Hexagonal Ni4InGe from first principles

This crystal was built from Cu4InGe (P-6m2; itself made from Ni2In by substitution) by replacing Cu by Li, then replacing Li by Ni.

How was it computed?
VASP relaxed the cell in PBE, with PBE PAW potentials (Ni, Ge_d, In_d), a 520 eV cutoff, Gaussian smearing of 0.1 eV. A copy was also relaxed with the machine-learned potential PET-OMat-S and PBEsol (GPAW).

Computing times, on virtual CPUs of a shared server
Method | k-points | One run
PBE (VASP) | 9×9×7 | not given
PBEsol (GPAW) | 9×9×7 | 3.5 min on 2 CPUs
revTPSS (VASP) | 9×9×7 | not given
PET-OMat-S | n/a | under 1 s on 1 CPU
One run is the wall time to compute the 6-atom cell from scratch, at fixed geometry with those k-points, plus any analysis of its bands, orbitals and charges, which differs between methods.

A machine-learned potential finds that this structure, once disturbed, distorts and gains at least 47 meV per atom. The density of states is a broadened average over interpolated bands, and can be 20% or more from the value at the Fermi level itself. The properties listed below are for a state with no moment on Ni.

Where are the atoms?
data_Ni4InGe
_symmetry_space_group_name_H-M 'P-6m2'
_symmetry_Int_Tables_number 187
_cell_length_a 4.183
_cell_length_b 4.183
_cell_length_c 5.17
_cell_angle_alpha 90
_cell_angle_beta 90
_cell_angle_gamma 120
loop_
_atom_site_label
_atom_site_fract_x
_atom_site_fract_y
_atom_site_fract_z
Ni1 0 0 0.2421
Ni2 0.6667 0.3333 0.5
Ni3 0.3333 0.6667 0
Ge1 0.6667 0.3333 0
In1 0.3333 0.6667 0.5

What is known of its stability?
At 0 K, PET-OMat-S finds it unstable, with imaginary vibration at the zone centre (down to 55i cm⁻¹).

What does the calculation predict?
Property | Method and value
Formation energy (eV/atom) | PBE gives −0.122, PET-OMat-S gives −0.113, PBEsol gives −0.169
Volume per atom (Å³) | PBE gives 13.06, PET-OMat-S gives 12.94, PBEsol gives 12.44
Bulk modulus (GPa) | PET-OMat-S gives 158
Density of states at E_F (states/eV per atom) | PBE gives 0.62, PBEsol gives 0.59

It has no band gap in PBE, and the states at the Fermi level are mainly Ni d.